Tetragonal Ca4PdZn from first principles

Ca4PdZn was built from Ca4AuZn (P4/mmm) by replacing Au by Pd.

How was it computed?
We optimised the atoms and lattice with plane-wave r2SCAN in our DFT code, keeping the symmetry. For comparison we relaxed it with PBEsol (our DFT code).

Computing times, on virtual CPUs of a shared AMD EPYC server
Method | k-points | One run
r2SCAN (our DFT code) | 11×11×3 | 43 s on 1 CPU
PBEsol (our DFT code) | 11×11×3 | 31 s on 1 CPU
MS2 (GPAW) | 11×11×3 | not given
HSE06 (our DFT code) | 9×9×3 | 38 s on 6 CPUs
HSEsol (our DFT code) | 9×9×3 | 46 s on 6 CPUs
One run is the wall time to compute the 6-atom cell from scratch, at fixed geometry with those k-points, plus any analysis of its bands, orbitals and charges, which differs between methods.

The plasma energy is the unscreened one, from the bands' slopes on the Fermi surface, which was sampled on a fine grid of its own, and not on the k-mesh. It is not the plasmon's energy, which is shifted by transitions between bands. Among metals that have been measured, Drude fits to optical data mostly come within 10% of such values for simple and noble metals. They are up to about 40% lower for transition metals and their compounds, and lower still for strongly correlated ones. The mean over directions is a root mean square. The resistivity is only the part that phonons cause in a perfect, ordered crystal, by the Boltzmann equation with harmonic phonons and no thermal expansion. In tests, half of 74 compounds measured 1.1 to 2 times r2SCAN's value, or 1.2 to 2.1 times PBEsol's, in part from their defects. A quarter measured more, carbides often several times as much, and a few about a third less than was computed. The mean over directions is the inverse of the mean conductivity, and is near a polycrystal's value.

Where are the atoms?
The crystal is tetragonal (P4/mmm). Its primitive cell in POSCAR format:
Ca4PdZn
1.0
3.6298 0 0
0 3.6298 0
0 0 13.2838
Ca Zn Pd
4 1 1
Direct
0 0 0.3641
0 0 0.6359
0.5 0.5 0.1258
0.5 0.5 0.8742
0.5 0.5 0.5
0 0 0

What does the calculation predict?
Method | Formation energy (eV/atom) | Volume per atom (Å³) | Resistivity from phonons at 300 K (mean over directions), in μΩ cm | Drude plasma energy (mean over directions), in eV
r2SCAN | −0.319 | 29.17 | 15.8 | 3.88
PBEsol | −0.299 | 27.97 | 16.8 | 3.73

It has no band gap in r2SCAN. It has none in HSE06 or HSEsol either.

What is known of its stability?
At 0 K, r2SCAN finds no imaginary vibration in a supercell of 192 atoms.